Relaxed structures: Ge3Si3N8

In Ge3Si3N8, one N atom in 16 (next to 3 Si) was replaced by C, O or S. All runs used one cell of 28 atoms, in which the atoms and the lattice relaxed.

C substituting for N (next to 3 Si) in Ge3Si3N8 (P-6), 1 in 16, spin-polarized, relaxed in PBE (Quantum ESPRESSO):
{"group": "P-6", "cell": {"a": 7.956, "c": 6.026}, "sites": [["C", "1a", 0, 0, 0], ["Ge", "6l", 0.0664, 0.5611, 0.251], ["N", "1b", 0, 0, 0.5], ["N", "2h", "1/3", "2/3", 0.2492], ["N", "3j", 0.3804, 0.3564, 0], ["N", "3k", 0.3635, 0.3506, 0.5], ["N", "6l", 0.3258, 0.033, 0.2525], ["Si", "3j", 0.2641, 0.1034, 0], ["Si", "3k", 0.2543, 0.0978, 0.5]]}

O substituting for N (next to 3 Si) in Ge3Si3N8 (P-6), 1 in 16, spin-polarized, relaxed in PBE (Quantum ESPRESSO):
{"group": "P-6", "cell": {"a": 7.961, "c": 6.044}, "sites": [["Ge", "6l", 0.0669, 0.505, 0.2493], ["N", "1a", 0, 0, 0], ["N", "2h", "1/3", "2/3", 0.2501], ["N", "3j", 0.3697, 0.0192, 0], ["N", "3k", 0.3643, 0.0147, 0.5], ["N", "6l", 0.3183, 0.2888, 0.2507], ["O", "1b", 0, 0, 0.5], ["Si", "3j", 0.2526, 0.1538, 0], ["Si", "3k", 0.2628, 0.1614, 0.5]]}
